Relaxed structures: Ba2Pt6GaGe

One point defect at a time was put into Ba2Pt6GaGe: Ba vacancy; Pt vacancy; Ga-on-Pt antisite. The perfect cell has 30 atoms. Its lattice was held, and the atoms relaxed.

Ba2Pt6GaGe (R-3m), relaxed in r2SCAN:
{"group": "R-3m", "cell": {"a": 6.732, "c": 16.705}, "sites": [["Ba", "6c", 0, 0, 0.2915], ["Ga", "3a", 0, 0, 0], ["Ge", "3b", 0, 0, 0.5], ["Pt", "18h", 0.0665, 0.5332, 0.7869]]}

Ba2Pt6GaGe (R-3m), relaxed in PBEsol:
{"group": "R-3m", "cell": {"a": 6.705, "c": 16.514}, "sites": [["Ba", "6c", 0, 0, 0.2922], ["Ga", "3a", 0, 0, 0], ["Ge", "3b", 0, 0, 0.5], ["Pt", "18h", 0.0675, 0.5338, 0.788]]}

Ba2Pt6GaGe (R-3m), relaxed in r2SCAN+D3(BJ)-ATM:
{"group": "R-3m", "cell": {"a": 6.712, "c": 16.642}, "sites": [["Ba", "6c", 0, 0, 0.2919], ["Ga", "3a", 0, 0, 0], ["Ge", "3b", 0, 0, 0.5], ["Pt", "18h", 0.0662, 0.5331, 0.7868]]}

A neutral Ba vacancy in Ba2Pt6GaGe (R-3m), 30-atom cell, relaxed in r2SCAN:
29
Lattice="-3.3661 5.8302 0 3.3661 5.8302 0 0 0 -16.7049" pbc="T T T"
Ga 0 0 -16.651
Ba 0 7.774 -15.975
Pt 0 1.523 -14.595
Pt -2.047 5.069 -14.595
Pt 2.047 5.069 -14.595
Ge 0 3.887 -13.952
Pt 0 6.225 -13.171
Pt -1.341 8.548 -13.171
Pt 1.341 8.548 -13.171
Ga 0 7.774 -11.141
Ba 0 3.887 -10.569
Pt -1.328 7.007 -9.09
Pt 1.328 7.007 -9.09
Pt 0 9.307 -9.09
Ge 0 0 -8.535
Pt 0 2.33 -7.607
Pt -1.349 4.665 -7.607
Pt 1.349 4.665 -7.607
Ba 0 7.774 -6.266
Ga 0 3.887 -5.585
Ba 0 0 -4.934
Pt -1.347 3.109 -3.554
Pt 1.347 3.109 -3.554
Pt 0 5.442 -3.554
Ge 0 7.774 -2.756
Pt -2.027 6.603 -2.005
Pt 2.027 6.603 -2.005
Pt 0 10.114 -2.005
Ba 0 3.887 -0.672

A neutral Ba vacancy in Ba2Pt6GaGe (R-3m), 30-atom cell, relaxed in PBEsol:
29
Lattice="-3.3527 5.807 0 3.3527 5.807 0 0 0 -16.514" pbc="T T T"
Ga 0 0 -16.466
Ba 0 7.743 -15.799
Pt 0 1.513 -14.419
Pt -2.042 5.05 -14.419
Pt 2.042 5.05 -14.419
Ge 0 3.871 -13.798
Pt 0 6.205 -13.034
Pt -1.332 8.512 -13.034
Pt 1.332 8.512 -13.034
Ga 0 7.743 -11.011
Ba 0 3.871 -10.445
Pt -1.317 6.982 -8.964
Pt 1.317 6.982 -8.964
Pt 0 9.263 -8.964
Ge 0 0 -8.447
Pt 0 2.324 -7.53
Pt -1.34 4.645 -7.53
Pt 1.34 4.645 -7.53
Ba 0 7.743 -6.177
Ga 0 3.871 -5.519
Ba 0 0 -4.893
Pt -1.337 3.099 -3.497
Pt 1.337 3.099 -3.497
Pt 0 5.415 -3.497
Ge 0 7.743 -2.719
Pt -2.025 6.574 -2.003
Pt 2.025 6.574 -2.003
Pt 0 10.081 -2.003
Ba 0 3.871 -0.661

A neutral Ba vacancy in Ba2Pt6GaGe (R-3m), 30-atom cell, relaxed in r2SCAN+D3(BJ)-ATM:
29
Lattice="-3.3562 5.8131 0 3.3562 5.8131 0 0 0 -16.6417" pbc="T T T"
Ga 0 0 -16.587
Ba 0 7.751 -15.919
Pt 0 1.52 -14.54
Pt -2.04 5.053 -14.54
Pt 2.04 5.053 -14.54
Ge 0 3.875 -13.9
Pt 0 6.205 -13.116
Pt -1.339 8.524 -13.116
Pt 1.339 8.524 -13.116
Ga 0 7.751 -11.099
Ba 0 3.875 -10.533
Pt -1.325 6.986 -9.06
Pt 1.325 6.986 -9.06
Pt 0 9.281 -9.06
Ge 0 0 -8.509
Pt 0 2.321 -7.576
Pt -1.347 4.653 -7.576
Pt 1.347 4.653 -7.576
Ba 0 7.751 -6.237
Ga 0 3.875 -5.564
Ba 0 0 -4.921
Pt -1.344 3.099 -3.544
Pt 1.344 3.099 -3.544
Pt 0 5.428 -3.544
Ge 0 7.751 -2.746
Pt -2.02 6.585 -1.994
Pt 2.02 6.585 -1.994
Pt 0 10.083 -1.994
Ba 0 3.875 -0.665

A neutral Pt vacancy in Ba2Pt6GaGe (R-3m), 30-atom cell, relaxed in r2SCAN:
29
Lattice="-3.3661 5.8302 0 3.3661 5.8302 0 0 0 -16.7049" pbc="T T T"
Ga 3.364 5.831 -16.699
Ba 0.028 7.758 -16.032
Pt 0.002 1.551 -14.69
Pt -2.009 5.046 -14.687
Pt 2.024 5.053 -14.69
Ge -0.001 3.887 -13.892
Pt -1.324 8.538 -13.222
Pt 0.018 6.208 -13.105
Pt 1.365 8.54 -13.105
Ba -3.305 5.795 -11.851
Ga -0.066 7.812 -11.137
Ba -0.015 3.896 -10.394
Pt -1.448 7.037 -9.247
Pt -0.086 9.395 -9.247
Ge 3.35 5.84 -8.224
Pt -1.321 4.65 -7.634
Pt 0.038 2.298 -7.48
Pt 1.395 4.648 -7.48
Ba 0.13 7.698 -6.527
Ga -0.046 3.913 -5.541
Ba -3.351 5.822 -4.824
Pt -1.354 3.118 -3.53
Pt 1.328 3.12 -3.545
Pt -0.011 5.444 -3.53
Ge -0.016 7.783 -2.856
Pt -2.025 6.621 -1.991
Pt 2 6.619 -1.993
Pt -0.015 10.104 -1.991
Ba 0.009 3.882 -0.673

A neutral Pt vacancy in Ba2Pt6GaGe (R-3m), 30-atom cell, relaxed in PBEsol:
29
Lattice="-3.3527 5.807 0 3.3527 5.807 0 0 0 -16.514" pbc="T T T"
Ga -3.35 5.805 -16.505
Ba 0.039 7.72 -15.853
Pt 0.019 1.53 -14.5
Pt -1.988 5.019 -14.502
Pt 2.037 5.026 -14.5
Ge 0.019 3.86 -13.733
Pt -1.295 8.49 -13.074
Pt 0.036 6.178 -12.963
Pt 1.373 8.494 -12.963
Ba -3.26 5.754 -11.707
Ga -0.036 7.763 -10.99
Ba 0.007 3.867 -10.298
Pt -1.439 7.012 -9.116
Pt -0.086 9.354 -9.116
Ge 3.302 5.836 -8.139
Pt -1.334 4.641 -7.587
Pt 0.013 2.311 -7.42
Pt 1.358 4.64 -7.42
Ba 0.113 7.677 -6.44
Ga -0.075 3.915 -5.485
Ba 3.35 5.808 -4.775
Pt -1.352 3.113 -3.472
Pt 1.308 3.116 -3.499
Pt -0.02 5.421 -3.472
Ge -0.026 7.758 -2.827
Pt -2.031 6.598 -1.986
Pt 1.988 6.595 -1.981
Pt -0.024 10.074 -1.986
Ba 0.015 3.863 -0.656

A neutral Pt vacancy in Ba2Pt6GaGe (R-3m), 30-atom cell, relaxed in r2SCAN+D3(BJ)-ATM:
29
Lattice="-3.3562 5.8131 0 3.3562 5.8131 0 0 0 -16.6417" pbc="T T T"
Ga -3.353 5.811 -16.635
Ba 0.033 7.731 -15.973
Pt 0.011 1.543 -14.636
Pt -1.992 5.026 -14.633
Pt 2.025 5.032 -14.636
Ge 0.009 3.87 -13.84
Pt -1.311 8.507 -13.164
Pt 0.029 6.182 -13.047
Pt 1.373 8.51 -13.047
Ba -3.291 5.776 -11.8
Ga -0.049 7.779 -11.084
Ba -0.013 3.883 -10.365
Pt -1.444 7.018 -9.208
Pt -0.087 9.368 -9.208
Ge 3.322 5.833 -8.204
Pt -1.332 4.644 -7.608
Pt 0.023 2.298 -7.457
Pt 1.377 4.645 -7.457
Ba 0.115 7.684 -6.482
Ga -0.057 3.908 -5.525
Ba -3.348 5.808 -4.815
Pt -1.353 3.109 -3.521
Pt 1.325 3.111 -3.544
Pt -0.013 5.43 -3.521
Ge -0.018 7.761 -2.844
Pt -2.019 6.604 -1.983
Pt 1.992 6.6 -1.982
Pt -0.016 10.073 -1.983
Ba 0.013 3.868 -0.667

A neutral Ga-on-Pt antisite in Ba2Pt6GaGe (R-3m), 30-atom cell, relaxed in r2SCAN:
30
Lattice="-3.3661 5.8302 0 3.3661 5.8302 0 0 0 -16.7049" pbc="T T T"
Ba 0.001 7.773 -15.998
Pt -0.035 1.576 -14.729
Pt -2.039 5.064 -14.732
Pt 1.983 5.073 -14.729
Ge -0.039 3.909 -13.941
Pt -1.381 8.571 -13.215
Pt -0.018 6.221 -13.116
Pt 1.336 8.566 -13.116
Ba -3.32 5.804 -11.932
Ga -0.136 7.852 -11.183
Ba 0.035 3.867 -10.476
Pt -1.201 6.913 -9.122
Pt 0.145 9.244 -9.122
Ga 1.332 7.005 -8.885
Ge -3.247 5.761 -8.395
Pt 0 2.252 -7.599
Pt -1.265 4.617 -7.566
Pt 1.415 4.704 -7.599
Ba -0.124 7.845 -6.09
Ga 0.018 3.877 -5.575
Ba 3.319 5.857 -4.876
Pt -1.364 3.12 -3.564
Pt 1.335 3.116 -3.566
Pt -0.018 5.452 -3.564
Ge -0.014 7.781 -2.741
Pt -2.037 6.616 -2.022
Pt 2.004 6.616 -2.02
Pt -0.016 10.116 -2.022
Ba -0.014 3.895 -0.705
Ga 3.346 5.842 -0.019

A neutral Ga-on-Pt antisite in Ba2Pt6GaGe (R-3m), 30-atom cell, relaxed in PBEsol:
30
Lattice="-3.3527 5.807 0 3.3527 5.807 0 0 0 -16.514" pbc="T T T"
Ba 0.002 7.741 -15.829
Pt -0.04 1.565 -14.54
Pt -2.041 5.05 -14.537
Pt 1.977 5.059 -14.54
Ge -0.04 3.895 -13.781
Pt -1.37 8.534 -13.088
Pt -0.023 6.206 -12.988
Pt 1.319 8.531 -12.988
Ba -3.31 5.782 -11.78
Ga -0.137 7.822 -11.051
Ba 0.028 3.855 -10.371
Pt -1.204 6.892 -9.002
Pt 0.135 9.21 -9.002
Ga 1.322 6.979 -8.782
Ge -3.235 5.739 -8.281
Pt 0.015 2.251 -7.532
Pt -1.25 4.593 -7.501
Pt 1.411 4.669 -7.532
Ba -0.128 7.816 -6.013
Ga 0.025 3.857 -5.514
Ba 3.306 5.834 -4.824
Pt -1.35 3.109 -3.507
Pt 1.329 3.104 -3.505
Pt -0.014 5.421 -3.507
Ge -0.009 7.748 -2.71
Pt -2.03 6.585 -2.015
Pt 2.004 6.585 -2.013
Pt -0.012 10.08 -2.015
Ba -0.013 3.879 -0.686
Ga 3.334 5.818 -0.017

A neutral Ga-on-Pt antisite in Ba2Pt6GaGe (R-3m), 30-atom cell, relaxed in r2SCAN+D3(BJ)-ATM:
30
Lattice="-3.3562 5.8131 0 3.3562 5.8131 0 0 0 -16.6417" pbc="T T T"
Ba 0.002 7.75 -15.942
Pt -0.032 1.572 -14.676
Pt -2.029 5.047 -14.677
Pt 1.979 5.055 -14.676
Ge -0.035 3.896 -13.888
Pt -1.374 8.544 -13.16
Pt -0.014 6.199 -13.061
Pt 1.337 8.539 -13.061
Ba -3.311 5.787 -11.881
Ga -0.129 7.825 -11.136
Ba 0.034 3.856 -10.441
Pt -1.205 6.897 -9.087
Pt 0.137 9.222 -9.087
Ga 1.325 6.986 -8.862
Ge -3.249 5.751 -8.371
Pt -0.007 2.25 -7.569
Pt 1.404 4.694 -7.569
Pt -1.273 4.61 -7.533
Ba -0.118 7.819 -6.065
Ga 0.017 3.866 -5.554
Ba 3.313 5.838 -4.866
Pt -1.36 3.109 -3.554
Pt 1.334 3.105 -3.555
Pt -0.016 5.436 -3.554
Ge -0.012 7.758 -2.729
Pt -2.028 6.596 -2.012
Pt 1.999 6.596 -2.01
Pt -0.014 10.084 -2.012
Ba -0.013 3.883 -0.697
Ga 3.338 5.823 -0.019
